Computed properties of Ca2ZnTe3 (Immm)

Ca2ZnTe3 was built from Ca2MgS3 (Immm) by replacing S by Te, then replacing Mg by Zn.

We optimised the atoms and lattice with plane-wave PBEsol in VASP, keeping the symmetry. We then ran the hybrid HSE06 (VASP) on the result. For comparison we relaxed it with the machine-learned potential PET-OMAD-S and r2SCAN (VASP).

Computing times, on virtual CPUs of a shared Intel Xeon server
Method | k-points | One run
PBEsol (VASP) | 6×6×6 | 83 s on 1 CPU
r2SCAN (VASP) | 6×6×6 | 4.2 min on 2 CPUs
mTASK (VASP) | 6×6×6 | 44 min on 1 CPU
RS-DDH (VASP) | 3×3×3 | 2.9 min on 2 CPUs
HSE06 (VASP) | 4×4×4 | 2.5 min on 16 CPUs
PET-OMAD-S | n/a | under 1 s on 1 CPU
One run is the wall time to compute the 6-atom cell from scratch, at fixed geometry with those k-points, plus any analysis of its bands, orbitals and charges, which differs between methods. One run of RS-DDH (VASP) leaves out the run for its permittivity. Semilocal runs correct the energies, forces and stresses of HSE06 (VASP) for a coarse k-mesh, and a single run's time leaves them out.

A machine-learned potential finds that this structure, once disturbed, distorts and gains at least 61 meV per atom. Spin-orbit coupling is left out of the properties listed below, though the crystal holds Te. The HSE06 k-mesh is coarse, which can put its gap about 0.05 eV off.

data_Ca2ZnTe3
_symmetry_space_group_name_H-M 'Immm'
_symmetry_Int_Tables_number 71
_cell_length_a 4.268
_cell_length_b 6.206
_cell_length_c 12.962
_cell_angle_alpha 90
_cell_angle_beta 90
_cell_angle_gamma 90
loop_
_atom_site_label
_atom_site_fract_x
_atom_site_fract_y
_atom_site_fract_z
Zn1 0 0 0
Te1 0 0.5 0
Te2 0.5 0 0.1484
Ca1 0 0 0.3304

Ca has 6 Te at 3.06 to 3.18 Å; Zn has 6 Te at 2.87 to 3.10 Å.

Band gap (eV): PBEsol gives 0.64, HSE06 gives 1.36, r2SCAN gives 0.98
Formation energy (eV/atom): PBEsol gives −1.064, PET-OMAD-S gives −1.078, r2SCAN gives −1.272
Volume per atom (Å³): PBEsol gives 28.61, PET-OMAD-S gives 28.44, r2SCAN gives 29.79
Bulk modulus (GPa): PBEsol gives 45, PET-OMAD-S gives 45
Harmonic-mean electron mass (m_e): PBEsol gives 0.882, HSE06 gives 0.859, r2SCAN gives 0.863
Harmonic-mean hole mass (m_e): PBEsol gives 0.25, HSE06 gives 0.30, r2SCAN gives 0.32

In PBEsol the gap is indirect; the valence edge is mainly Te p; the conduction edge is mainly Zn s and Te p.

At 0 K, PBEsol finds it unstable, with imaginary vibration at the zone centre (down to 102i cm⁻¹).